Relaxed structures: InGa4NAs4

Films of InGa4NAs4 with (11-20) faces were cut to different thicknesses. Each has the bulk's composition, and bare surfaces. Indices refer to the conventional cell of the ordered crystal (R3m). The in-plane lattice was held at the bulk's, and all atoms relaxed.

InGa4NAs4 (R3m), relaxed in r2SCAN+D3(BJ):
{"group": "R3m", "cell": {"a": 3.9, "c": 47.633}, "sites": [["As", "3a", 0, 0, 0.1458], ["As", "3a", 0, 0, 0.3528], ["As", "3a", 0, 0, 0.5481], ["As", "3a", 0, 0, 0.9504], ["Ga", "3a", 0, 0, 0.0016], ["Ga", "3a", 0, 0, 0.1968], ["Ga", "3a", 0, 0, 0.5992], ["Ga", "3a", 0, 0, 0.794], ["In", "3a", 0, 0, 0.4081], ["N", "3a", 0, 0, 0.7533]]}

The (11-20) surface of InGa4NAs4 (R3m), 3.9 Å film, relaxed in r2SCAN:
20
Lattice="16.1086 -0.0022 0 -0.9519 6.7188 0 0 0 14.9553" pbc="T T F"
As 1.824 3.783 6.149
As 15.088 0.939 6.199
As 8.397 2.758 6.171
As 4.616 6.673 6.158
Ga -0.278 3.073 7.119
N 11.008 5.108 7.141
Ga 2.541 5.898 7.143
In 12.793 0.272 7.235
Ga 6.309 2.053 7.167
Ga 9.219 4.705 7.354
Ga 9.695 1.346 7.602
In 12.317 3.631 7.72
N 11.484 1.749 7.814
Ga 3.017 2.539 7.812
Ga 5.833 5.412 7.789
Ga -0.754 6.433 7.836
As 2.3 0.424 8.807
As 5.092 3.313 8.797
As 14.612 4.299 8.756
As 7.921 6.118 8.784

The (11-20) surface of InGa4NAs4 (R3m), 3.9 Å film, relaxed in PBEsol:
20
Lattice="16.0931 0 0 -0.9501 6.7057 0 0 0 14.9553" pbc="T T F"
As 1.814 3.781 6.135
As 4.602 6.676 6.146
As 15.068 0.948 6.182
As 8.388 2.749 6.163
Ga -0.275 3.066 7.139
N 11.007 5.093 7.123
In 12.789 0.267 7.241
Ga 6.306 2.052 7.188
Ga 2.543 5.881 7.163
Ga 9.213 4.693 7.353
Ga 9.688 1.34 7.603
In 12.314 3.62 7.714
N 11.482 1.74 7.832
Ga 3.018 2.528 7.792
Ga 5.83 5.405 7.767
Ga -0.75 6.419 7.816
As 2.289 0.428 8.82
As 5.077 3.323 8.809
As 14.593 4.301 8.774
As 7.913 6.102 8.792

The (11-20) surface of InGa4NAs4 (R3m), 3.9 Å film, relaxed in r2SCAN+D3(BJ):
20
Lattice="16.0365 -0.0018 0 -0.9475 6.6875 0 0 0 14.9553" pbc="T T F"
As 1.82 3.761 6.137
As 4.595 6.643 6.146
As 15.032 0.922 6.186
As 8.354 2.751 6.159
Ga -0.273 3.051 7.114
N 10.957 5.087 7.127
Ga 2.529 5.87 7.14
In 12.74 0.278 7.227
Ga 6.274 2.049 7.163
Ga 9.17 4.69 7.351
Ga 9.644 1.346 7.605
In 12.266 3.621 7.729
N 11.431 1.743 7.828
Ga 3.002 2.526 7.815
Ga 5.801 5.393 7.792
Ga -0.746 6.395 7.841
As 2.294 0.417 8.819
As 5.068 3.299 8.809
As 14.558 4.266 8.77
As 7.881 6.095 8.796

The (11-20) surface of InGa4NAs4 (R3m), 5.9 Å film, relaxed in r2SCAN:
30
Lattice="16.1086 -0.0022 0 -0.9519 6.7188 0 0 0 16.9105" pbc="T T F"
As 15.063 0.928 6.194
As 8.777 2.358 6.21
As 1.95 3.64 6.196
As 4.805 6.398 6.186
Ga 6.461 1.917 6.788
Ga -0.348 3.168 6.783
Ga 9.307 4.623 6.834
N 11.078 5.147 6.801
Ga 2.517 5.917 6.784
In 12.577 0.454 6.905
Ga 15.857 0.168 8.455
As 2.213 0.461 8.455
Ga 9.636 1.562 8.455
N 11.594 1.746 8.455
Ga 2.728 2.872 8.455
As 5.191 3.197 8.455
In 11.944 3.968 8.455
As 14.531 4.446 8.455
Ga 5.558 5.639 8.455
As 7.988 5.91 8.455
In 12.577 0.454 10.006
Ga 6.461 1.917 10.122
Ga -0.348 3.168 10.128
Ga 9.307 4.623 10.076
N 11.078 5.147 10.11
Ga 2.517 5.917 10.126
As 15.063 0.928 10.716
As 8.777 2.358 10.7
As 1.95 3.64 10.714
As 4.805 6.398 10.725

The (11-20) surface of InGa4NAs4 (R3m), 5.9 Å film, relaxed in PBEsol:
30
Lattice="16.0931 0 0 -0.9501 6.7057 0 0 0 16.9105" pbc="T T F"
As 15.05 0.924 6.187
As 8.778 2.336 6.209
As 1.955 3.624 6.19
As 4.799 6.383 6.179
Ga 6.459 1.913 6.805
Ga -0.344 3.161 6.797
Ga 9.298 4.605 6.848
N 11.075 5.129 6.791
Ga 2.512 5.904 6.799
In 12.573 0.448 6.917
Ga 15.827 0.195 8.455
As 2.199 0.474 8.455
Ga 9.629 1.568 8.455
N 11.592 1.748 8.455
Ga 2.714 2.888 8.455
As 5.179 3.207 8.455
In 11.935 3.963 8.455
As 14.514 4.455 8.455
Ga 5.534 5.655 8.455
As 7.973 5.904 8.455
In 12.573 0.448 9.993
Ga 6.459 1.913 10.105
Ga -0.344 3.161 10.113
Ga 9.298 4.605 10.063
N 11.075 5.129 10.12
Ga 2.512 5.904 10.112
As 15.05 0.924 10.724
As 8.778 2.336 10.702
As 1.955 3.624 10.72
As 4.799 6.383 10.731

The (11-20) surface of InGa4NAs4 (R3m), 5.9 Å film, relaxed in r2SCAN+D3(BJ):
30
Lattice="16.0365 -0.0018 0 -0.9475 6.6875 0 0 0 16.9105" pbc="T T F"
As 14.999 0.918 6.19
As 8.742 2.341 6.207
As 1.948 3.616 6.194
As 4.785 6.365 6.182
Ga 6.43 1.91 6.786
Ga -0.345 3.152 6.78
Ga 9.262 4.602 6.831
N 11.03 5.124 6.798
Ga 2.503 5.89 6.782
In 12.518 0.461 6.903
Ga 15.782 0.171 8.455
As 2.202 0.458 8.455
Ga 9.587 1.558 8.455
N 11.543 1.742 8.455
Ga 2.714 2.861 8.455
As 5.169 3.182 8.455
In 11.892 3.955 8.455
As 14.47 4.423 8.455
Ga 5.526 5.619 8.455
As 7.949 5.881 8.455
In 12.518 0.461 10.008
Ga 6.43 1.91 10.125
Ga -0.345 3.152 10.131
Ga 9.262 4.602 10.079
N 11.03 5.124 10.112
Ga 2.503 5.89 10.128
As 14.999 0.918 10.72
As 8.742 2.341 10.704
As 1.948 3.616 10.717
As 4.785 6.365 10.728

The (11-20) surface of InGa4NAs4 (R3m), 7.8 Å film, relaxed in r2SCAN:
40
Lattice="16.1086 -0.0022 0 -0.9519 6.7188 0 0 0 18.8658" pbc="T T F"
As 15.058 0.911 6.147
As 1.897 3.652 6.116
As 4.858 6.387 6.14
As 8.784 2.387 6.157
Ga 6.504 1.882 6.848
Ga 2.597 5.862 6.839
Ga -0.35 3.117 6.856
Ga 9.314 4.602 6.944
N 11.08 5.155 6.973
In 12.664 0.442 7.109
Ga 15.991 0.058 8.272
Ga 9.659 1.518 8.328
Ga 2.762 2.797 8.264
Ga 5.647 5.56 8.332
As 5.185 3.156 8.442
As 2.304 0.401 8.482
N 11.597 1.716 8.511
In 11.939 3.933 8.483
As 14.549 4.383 8.514
As 8.056 5.886 8.526
As 8.532 2.527 10.34
In 12.415 0.574 10.383
As 15.025 1.024 10.352
As 1.828 3.76 10.384
N 11.121 5.076 10.354
As 4.709 6.515 10.424
Ga 6.123 2.2 10.534
Ga 9.184 4.877 10.538
Ga 15.515 3.417 10.593
Ga 2.286 6.156 10.602
In 12.188 3.802 11.757
Ga 9.79 1.243 11.922
N 11.556 1.795 11.892
Ga 3.073 2.503 12.027
Ga 6.028 5.241 12.017
Ga -0.826 6.476 12.009
As 5.334 3.027 12.726
As 14.582 4.271 12.719
As 8.308 5.746 12.709
As 2.373 0.293 12.75

The (11-20) surface of InGa4NAs4 (R3m), 7.8 Å film, relaxed in PBEsol:
40
Lattice="16.0931 0 0 -0.9501 6.7057 0 0 0 18.8658" pbc="T T F"
As 15.042 0.908 6.135
As 8.779 2.375 6.15
As 1.892 3.641 6.104
As 4.859 6.371 6.131
Ga 6.505 1.874 6.872
Ga -0.349 3.106 6.878
Ga 2.602 5.844 6.859
Ga 9.303 4.586 6.966
N 11.076 5.141 6.974
In 12.666 0.436 7.133
Ga 15.974 0.069 8.263
Ga 9.652 1.52 8.323
Ga 2.751 2.8 8.255
Ga 5.633 5.561 8.331
As 5.172 3.158 8.448
As 2.3 0.404 8.493
N 11.59 1.719 8.513
In 11.928 3.928 8.493
As 14.533 4.384 8.53
As 8.043 5.88 8.54
As 15.008 1.031 10.336
As 8.518 2.527 10.326
In 12.403 0.575 10.373
As 1.825 3.757 10.373
N 11.115 5.072 10.353
As 4.697 6.511 10.418
Ga 6.108 2.208 10.534
Ga 9.177 4.873 10.543
Ga 15.499 3.422 10.603
Ga 2.275 6.153 10.61
In 12.191 3.789 11.733
Ga 9.778 1.233 11.9
N 11.551 1.788 11.892
Ga 3.077 2.491 12.007
Ga 6.03 5.227 11.994
Ga -0.824 6.459 11.988
As 5.334 3.018 12.735
As 14.567 4.261 12.73
As 8.304 5.727 12.716
As 2.367 0.289 12.762

The (11-20) surface of InGa4NAs4 (R3m), 7.8 Å film, relaxed in r2SCAN+D3(BJ):
40
Lattice="16.0365 -0.0018 0 -0.9475 6.6875 0 0 0 18.8658" pbc="T T F"
As 14.995 0.903 6.141
As 1.892 3.632 6.112
As 4.839 6.353 6.136
As 8.748 2.371 6.154
Ga 2.585 5.835 6.841
Ga 6.475 1.873 6.851
Ga -0.349 3.102 6.858
Ga 9.269 4.581 6.943
N 11.034 5.131 6.969
In 12.609 0.447 7.108
Ga 15.919 0.059 8.27
Ga 9.612 1.513 8.328
Ga 2.747 2.786 8.263
Ga 5.617 5.537 8.331
As 5.161 3.141 8.446
As 2.295 0.398 8.487
N 11.546 1.711 8.516
In 11.885 3.919 8.488
As 14.486 4.362 8.52
As 8.017 5.858 8.53
As 14.96 1.018 10.346
As 8.491 2.514 10.336
N 11.072 5.055 10.35
In 12.358 0.575 10.378
As 1.821 3.741 10.379
As 4.688 6.484 10.42
Ga 6.09 2.193 10.535
Ga 9.138 4.857 10.538
Ga 15.445 3.403 10.596
Ga 2.273 6.13 10.603
In 12.135 3.791 11.758
Ga 9.743 1.237 11.923
N 11.508 1.788 11.897
Ga 3.059 2.491 12.025
Ga 6.001 5.217 12.015
Ga -0.822 6.446 12.008
As 5.313 3.01 12.73
As 14.521 4.247 12.725
As 8.274 5.715 12.712
As 2.365 0.288 12.754
